Relaxed structures: Sc3ZrO

One point defect at a time was put into Sc3ZrO: Sc vacancy (site 2 of 4); Zr vacancy (12-fold site). The perfect cell has 30 atoms. Its lattice was held, and the atoms relaxed.

A neutral Sc vacancy (site 2 of 4) in Sc3ZrO (Cm), 30-atom cell, relaxed in r2SCAN:
29
Lattice="5.1665 -3.2345 -5.7451 -5.1563 -3.2345 -5.7487 0.0051 6.4689 -5.7469" pbc="T T T"
Sc 0.018 -1.605 -14.601
Zr 0.057 -3.209 -11.758
Sc 0.016 -0.014 -11.471
Sc -2.529 -1.669 -10.541
Sc 2.637 -1.614 -10.522
Sc -2.582 1.501 -10.515
Sc 2.58 1.692 -10.514
O -3.776 3.227 -9.812
O 1.357 0.02 -9.701
O 3.838 3.32 -9.673
O -1.335 -0.084 -9.633
Sc 0.086 -4.865 -8.88
Sc 0.08 -1.571 -8.818
Sc 0.003 1.615 -8.838
Sc -2.659 3.229 -7.865
Zr 2.612 -3.238 -7.758
Sc 2.546 0.025 -7.835
Zr -2.557 0.051 -7.701
Zr 2.657 3.205 -7.678
Zr -0.003 -3.266 -6.051
Zr -0.011 3.23 -6.022
Sc -0.037 0.01 -5.77
Sc 5.161 -3.229 -5.74
Sc -2.54 -1.574 -4.808
Sc 2.595 -1.603 -4.821
O 1.319 -0.018 -4.136
O -1.315 -0.003 -3.941
Sc 0.044 -1.571 -3.089
Sc 0.06 1.537 -3.063

A neutral Sc vacancy (site 2 of 4) in Sc3ZrO (Cm), 30-atom cell, relaxed in PBEsol:
29
Lattice="5.0911 -3.2083 -5.6475 -5.087 -3.2083 -5.6563 0.002 6.4165 -5.6519" pbc="T T T"
Sc 0.015 -1.584 -14.345
Zr 0.041 -3.19 -11.531
Sc 0.011 -0.02 -11.304
Sc -2.502 -1.653 -10.368
Sc 2.591 -1.604 -10.366
Sc -2.544 1.509 -10.375
Sc 2.54 1.667 -10.361
O 1.339 0.012 -9.552
O -3.724 3.206 -9.646
O -1.323 -0.062 -9.495
O 3.777 3.27 -9.514
Sc 0.064 -4.833 -8.703
Sc 0.056 -1.561 -8.659
Sc 0.002 1.594 -8.686
Sc 2.528 0.016 -7.701
Sc -2.59 3.208 -7.739
Zr 2.562 -3.206 -7.627
Zr -2.543 0.058 -7.584
Zr 2.585 3.163 -7.561
Zr 0 -3.23 -5.91
Zr -0.006 3.205 -5.881
Sc 5.087 -3.201 -5.657
Sc -0.031 0.015 -5.703
Sc -2.506 -1.561 -4.754
Sc 2.556 -1.59 -4.731
O 1.301 -0.014 -4.052
O -1.307 -0.001 -3.888
Sc 0.048 -1.553 -3.029
Sc 0.06 1.523 -3.005

A neutral Zr vacancy (12-fold site) in Sc3ZrO (Cm), 30-atom cell, relaxed in r2SCAN:
29
Lattice="5.1665 -3.2345 -5.7451 -5.1563 -3.2345 -5.7487 0.0051 6.4689 -5.7469" pbc="T T T"
Sc 0.045 -1.62 -14.581
Zr 0.036 -3.226 -11.704
Sc -0.006 -0.018 -11.526
Sc -2.552 -1.607 -10.558
Sc 2.596 -1.631 -10.557
Sc -2.615 1.604 -10.539
Sc 2.668 1.653 -10.526
O -1.297 0.094 -9.753
O 1.339 0.092 -9.769
O -3.801 3.229 -9.723
O 3.872 3.215 -9.673
Sc 0.014 -1.503 -8.88
Sc 0.025 -4.921 -8.821
Sc 0.04 1.63 -8.745
Sc -2.649 -3.228 -7.851
Sc 2.544 0 -7.859
Zr 2.695 -3.23 -7.781
Zr -2.538 0.021 -7.803
Sc -2.639 3.231 -7.823
Zr 2.649 3.21 -7.745
Zr 0.033 3.217 -5.988
Sc 5.136 -3.228 -5.769
Sc -0.009 0.005 -5.778
Sc -2.638 -1.593 -4.755
Sc 2.665 -1.665 -4.747
O -1.309 -0.07 -4.01
O 1.344 -0.085 -4.006
Sc 0.011 1.565 -3.126
Sc 0.02 -1.61 -2.987

A neutral Zr vacancy (12-fold site) in Sc3ZrO (Cm), 30-atom cell, relaxed in PBEsol:
29
Lattice="5.0911 -3.2083 -5.6475 -5.087 -3.2083 -5.6563 0.002 6.4165 -5.6519" pbc="T T T"
Sc 0.035 -1.606 -14.333
Zr 0.022 -3.2 -11.486
Sc -0.011 -0.015 -11.353
Sc -2.525 -1.592 -10.393
Sc 2.554 -1.616 -10.397
Sc -2.576 1.593 -10.382
Sc 2.614 1.632 -10.367
O -1.294 0.079 -9.588
O 1.323 0.077 -9.605
O -3.747 3.203 -9.57
O 3.801 3.189 -9.52
Sc 0.022 -4.883 -8.664
Sc 0.013 -1.492 -8.709
Sc 0.034 1.611 -8.597
Sc -2.582 -3.205 -7.716
Zr 2.62 -3.209 -7.661
Zr -2.522 0.019 -7.669
Sc 2.529 -0.002 -7.72
Sc -2.58 3.208 -7.689
Zr 2.585 3.186 -7.614
Zr 0.021 3.194 -5.868
Sc 5.067 -3.203 -5.687
Sc -0.007 0.006 -5.695
Sc -2.591 -1.583 -4.705
Sc 2.615 -1.645 -4.687
O -1.301 -0.056 -3.938
O 1.332 -0.068 -3.932
Sc 0.01 1.545 -3.047
Sc 0.018 -1.589 -2.929
